Relaxed structures: PbHgS2

In PbHgS2, every S atom was replaced by Se or Te. Each began in the structure of PbHgS2, and the atoms and the lattice relaxed within its symmetry.

PbHgS2 (P3m1), unstable to distortion according to a learned potential, relaxed in r2SCAN+D3(BJ) (VASP) (doubtful):
{"group": "P3m1", "cell": {"a": 4.191, "c": 15.307}, "sites": [["Hg", "1a", 0, 0, 0.3722], ["Hg", "1b", "1/3", "2/3", 0.13], ["Pb", "1a", 0, 0, 0.5801], ["Pb", "1b", "1/3", "2/3", 0.9196], ["S", "1b", "1/3", "2/3", 0.3471], ["S", "1b", "1/3", "2/3", 0.6616], ["S", "1c", "2/3", "1/3", 0.1515], ["S", "1c", "2/3", "1/3", 0.8379]]}

PbHgS2 (P3m1), unstable to distortion according to a learned potential, relaxed in rev-vdW-DF2 (VASP):
{"group": "P3m1", "cell": {"a": 4.217, "c": 15.27}, "sites": [["Hg", "1a", 0, 0, 0.375], ["Hg", "1b", "1/3", "2/3", 0.126], ["Pb", "1a", 0, 0, 0.5825], ["Pb", "1b", "1/3", "2/3", 0.9172], ["S", "1b", "1/3", "2/3", 0.3446], ["S", "1b", "1/3", "2/3", 0.6652], ["S", "1c", "2/3", "1/3", 0.1547], ["S", "1c", "2/3", "1/3", 0.8347]]}

PbHgSe2 (P3m1), unstable to distortion according to a learned potential, relaxed in r2SCAN+D3(BJ) (VASP):
{"group": "P3m1", "cell": {"a": 4.331, "c": 15.889}, "sites": [["Hg", "1a", 0, 0, 0.3816], ["Hg", "1b", "1/3", "2/3", 0.1188], ["Pb", "1a", 0, 0, 0.5766], ["Pb", "1b", "1/3", "2/3", 0.9232], ["Se", "1b", "1/3", "2/3", 0.3442], ["Se", "1b", "1/3", "2/3", 0.6618], ["Se", "1c", "2/3", "1/3", 0.1559], ["Se", "1c", "2/3", "1/3", 0.838]]}

PbHgSe2 (P3m1), unstable to distortion according to a learned potential, relaxed in rev-vdW-DF2 (VASP):
{"group": "P3m1", "cell": {"a": 4.364, "c": 15.823}, "sites": [["Hg", "1a", 0, 0, 0.383], ["Hg", "1b", "1/3", "2/3", 0.1172], ["Pb", "1a", 0, 0, 0.5791], ["Pb", "1b", "1/3", "2/3", 0.9207], ["Se", "1b", "1/3", "2/3", 0.3415], ["Se", "1b", "1/3", "2/3", 0.6658], ["Se", "1c", "2/3", "1/3", 0.1586], ["Se", "1c", "2/3", "1/3", 0.8341]]}

PbHgTe2 (P3m1), relaxed in rev-vdW-DF2 (VASP):
{"group": "P3m1", "cell": {"a": 4.611, "c": 16.713}, "sites": [["Hg", "1a", 0, 0, 0.3894], ["Hg", "1b", "1/3", "2/3", 0.1106], ["Pb", "1a", 0, 0, 0.573], ["Pb", "1b", "1/3", "2/3", 0.9268], ["Te", "1b", "1/3", "2/3", 0.3429], ["Te", "1b", "1/3", "2/3", 0.6638], ["Te", "1c", "2/3", "1/3", 0.1577], ["Te", "1c", "2/3", "1/3", 0.8358]]}

PbHgSe2 (P3m1), held on the lattice of PbHgS2, relaxed in r2SCAN+D3(BJ) (VASP):
{"group": "P3m1", "cell": {"a": 4.191, "c": 15.304}, "sites": [["Hg", "1a", 0, 0, 0.3857], ["Hg", "1b", "1/3", "2/3", 0.1136], ["Pb", "1a", 0, 0, 0.5772], ["Pb", "1b", "1/3", "2/3", 0.9224], ["Se", "1b", "1/3", "2/3", 0.3383], ["Se", "1b", "1/3", "2/3", 0.6686], ["Se", "1c", "2/3", "1/3", 0.1632], ["Se", "1c", "2/3", "1/3", 0.831]]}

PbHgSe2 (P3m1), held on the lattice of PbHgS2, relaxed in rev-vdW-DF2 (VASP):
{"group": "P3m1", "cell": {"a": 4.217, "c": 15.27}, "sites": [["Hg", "1a", 0, 0, 0.3865], ["Hg", "1b", "1/3", "2/3", 0.1127], ["Pb", "1a", 0, 0, 0.5789], ["Pb", "1b", "1/3", "2/3", 0.9206], ["Se", "1b", "1/3", "2/3", 0.3353], ["Se", "1b", "1/3", "2/3", 0.672], ["Se", "1c", "2/3", "1/3", 0.1665], ["Se", "1c", "2/3", "1/3", 0.8276]]}
